Relaxed structures: BaSi2

Biaxial strain was applied to BaSi2 in the (010) plane. Positive strain is tensile. The atoms and the rest of the lattice relaxed, so that the only stress is the imposed one.

BaSi2 (Pnma), relaxed in SG4 (VASP):
{"group": "Pnma", "cell": {"a": 8.814, "b": 6.599, "c": 11.301}, "sites": [["Ba", "4c", 0.0172, 0.25, 0.8119], ["Ba", "4c", 0.1621, 0.75, 0.5949], ["Si", "4c", 0.086, 0.75, 0.9061], ["Si", "4c", 0.1922, 0.25, 0.5362], ["Si", "8d", 0.1874, 0.0686, 0.3529]]}

BaSi2 (Pnma), -1.6% biaxial strain in the (010) plane, relaxed in r2SCAN (our DFT code):
{"group": "Pnma", "cell": {"a": 8.904, "b": 6.824, "c": 11.414}, "sites": [["Ba", "4c", 0.0158, 0.25, 0.8064], ["Ba", "4c", 0.1601, 0.75, 0.5937], ["Si", "4c", 0.0834, 0.75, 0.9096], ["Si", "4c", 0.1981, 0.25, 0.5349], ["Si", "8d", 0.1945, 0.0752, 0.3545]]}

BaSi2 (Pnma), -1.6% biaxial strain in the (010) plane, relaxed in PBEsol (our DFT code):
{"group": "Pnma", "cell": {"a": 8.72, "b": 6.689, "c": 11.166}, "sites": [["Ba", "4c", 0.0184, 0.25, 0.8103], ["Ba", "4c", 0.1625, 0.75, 0.5926], ["Si", "4c", 0.0821, 0.75, 0.9053], ["Si", "4c", 0.194, 0.25, 0.537], ["Si", "8d", 0.1888, 0.0712, 0.3515]]}

BaSi2 (Pnma), -1.6% biaxial strain in the (010) plane, relaxed in SG4 (VASP):
{"group": "Pnma", "cell": {"a": 8.673, "b": 6.665, "c": 11.119}, "sites": [["Ba", "4c", 0.0193, 0.25, 0.8115], ["Ba", "4c", 0.1645, 0.75, 0.592], ["Si", "4c", 0.0827, 0.75, 0.9037], ["Si", "4c", 0.1925, 0.25, 0.5369], ["Si", "8d", 0.1868, 0.0709, 0.3508]]}

BaSi2 (Pnma), -0.8% biaxial strain in the (010) plane, relaxed in r2SCAN (our DFT code):
{"group": "Pnma", "cell": {"a": 8.976, "b": 6.788, "c": 11.507}, "sites": [["Ba", "4c", 0.0148, 0.25, 0.8071], ["Ba", "4c", 0.1588, 0.75, 0.5946], ["Si", "4c", 0.0853, 0.75, 0.9101], ["Si", "4c", 0.198, 0.25, 0.5343], ["Si", "8d", 0.1944, 0.0741, 0.3551]]}

BaSi2 (Pnma), -0.8% biaxial strain in the (010) plane, relaxed in PBEsol (our DFT code):
{"group": "Pnma", "cell": {"a": 8.791, "b": 6.655, "c": 11.256}, "sites": [["Ba", "4c", 0.0173, 0.25, 0.8106], ["Ba", "4c", 0.1613, 0.75, 0.594], ["Si", "4c", 0.0838, 0.75, 0.9064], ["Si", "4c", 0.1938, 0.25, 0.5366], ["Si", "8d", 0.1891, 0.07, 0.3525]]}

BaSi2 (Pnma), -0.8% biaxial strain in the (010) plane, relaxed in SG4 (VASP):
{"group": "Pnma", "cell": {"a": 8.743, "b": 6.632, "c": 11.21}, "sites": [["Ba", "4c", 0.0183, 0.25, 0.8116], ["Ba", "4c", 0.1634, 0.75, 0.5935], ["Si", "4c", 0.0844, 0.75, 0.905], ["Si", "4c", 0.1924, 0.25, 0.5366], ["Si", "8d", 0.1871, 0.0698, 0.352]]}

BaSi2 (Pnma), +0.8% biaxial strain in the (010) plane, relaxed in r2SCAN (our DFT code):
{"group": "Pnma", "cell": {"a": 9.121, "b": 6.716, "c": 11.692}, "sites": [["Ba", "4c", 0.0126, 0.25, 0.809], ["Ba", "4c", 0.1556, 0.75, 0.5961], ["Si", "4c", 0.0885, 0.75, 0.9106], ["Si", "4c", 0.1977, 0.25, 0.5326], ["Si", "8d", 0.1946, 0.0719, 0.3558]]}

BaSi2 (Pnma), +0.8% biaxial strain in the (010) plane, relaxed in PBEsol (our DFT code):
{"group": "Pnma", "cell": {"a": 8.933, "b": 6.585, "c": 11.438}, "sites": [["Ba", "4c", 0.0152, 0.25, 0.8116], ["Ba", "4c", 0.1583, 0.75, 0.5964], ["Si", "4c", 0.0872, 0.75, 0.908], ["Si", "4c", 0.1936, 0.25, 0.5354], ["Si", "8d", 0.1895, 0.0677, 0.354]]}

BaSi2 (Pnma), +0.8% biaxial strain in the (010) plane, relaxed in SG4 (VASP):
{"group": "Pnma", "cell": {"a": 8.884, "b": 6.565, "c": 11.391}, "sites": [["Ba", "4c", 0.0161, 0.25, 0.8124], ["Ba", "4c", 0.1606, 0.75, 0.5963], ["Si", "4c", 0.0877, 0.75, 0.9071], ["Si", "4c", 0.1921, 0.25, 0.5356], ["Si", "8d", 0.1877, 0.0674, 0.3537]]}

BaSi2 (Pnma), +1.6% biaxial strain in the (010) plane, relaxed in r2SCAN (our DFT code):
{"group": "Pnma", "cell": {"a": 9.193, "b": 6.679, "c": 11.785}, "sites": [["Ba", "4c", 0.0114, 0.25, 0.8103], ["Ba", "4c", 0.1535, 0.75, 0.5968], ["Si", "4c", 0.0902, 0.75, 0.9106], ["Si", "4c", 0.1977, 0.25, 0.5315], ["Si", "8d", 0.1946, 0.0707, 0.3559]]}

BaSi2 (Pnma), +1.6% biaxial strain in the (010) plane, relaxed in PBEsol (our DFT code):
{"group": "Pnma", "cell": {"a": 9.003, "b": 6.55, "c": 11.529}, "sites": [["Ba", "4c", 0.014, 0.25, 0.8124], ["Ba", "4c", 0.1565, 0.75, 0.5974], ["Si", "4c", 0.0889, 0.75, 0.9086], ["Si", "4c", 0.1934, 0.25, 0.5346], ["Si", "8d", 0.1897, 0.0664, 0.3545]]}

BaSi2 (Pnma), +1.6% biaxial strain in the (010) plane, relaxed in SG4 (VASP):
{"group": "Pnma", "cell": {"a": 8.955, "b": 6.532, "c": 11.481}, "sites": [["Ba", "4c", 0.0149, 0.25, 0.8129], ["Ba", "4c", 0.1589, 0.75, 0.5973], ["Si", "4c", 0.0894, 0.75, 0.9079], ["Si", "4c", 0.1919, 0.25, 0.5349], ["Si", "8d", 0.188, 0.0662, 0.3543]]}

BaSi2 (Pnma), +1.6% biaxial strain in the (010) plane, other dimensions held, relaxed in r2SCAN (our DFT code):
{"group": "Pnma", "cell": {"a": 9.193, "b": 6.751, "c": 11.785}, "sites": [["Ba", "4c", 0.0117, 0.25, 0.8094], ["Ba", "4c", 0.1535, 0.75, 0.5963], ["Si", "4c", 0.0894, 0.75, 0.9108], ["Si", "4c", 0.1984, 0.25, 0.5317], ["Si", "8d", 0.1953, 0.0724, 0.356]]}

BaSi2 (Pnma), +1.6% biaxial strain in the (010) plane, other dimensions held, relaxed in PBEsol (our DFT code):
{"group": "Pnma", "cell": {"a": 9.003, "b": 6.62, "c": 11.529}, "sites": [["Ba", "4c", 0.0142, 0.25, 0.8115], ["Ba", "4c", 0.1562, 0.75, 0.5965], ["Si", "4c", 0.0878, 0.75, 0.9085], ["Si", "4c", 0.1945, 0.25, 0.5346], ["Si", "8d", 0.1907, 0.0683, 0.3543]]}

BaSi2 (Pnma), +1.6% biaxial strain in the (010) plane, other dimensions held, relaxed in SG4 (VASP):
{"group": "Pnma", "cell": {"a": 8.955, "b": 6.599, "c": 11.481}, "sites": [["Ba", "4c", 0.0151, 0.25, 0.812], ["Ba", "4c", 0.1583, 0.75, 0.5964], ["Si", "4c", 0.0881, 0.75, 0.9077], ["Si", "4c", 0.1932, 0.25, 0.5348], ["Si", "8d", 0.1891, 0.068, 0.354]]}
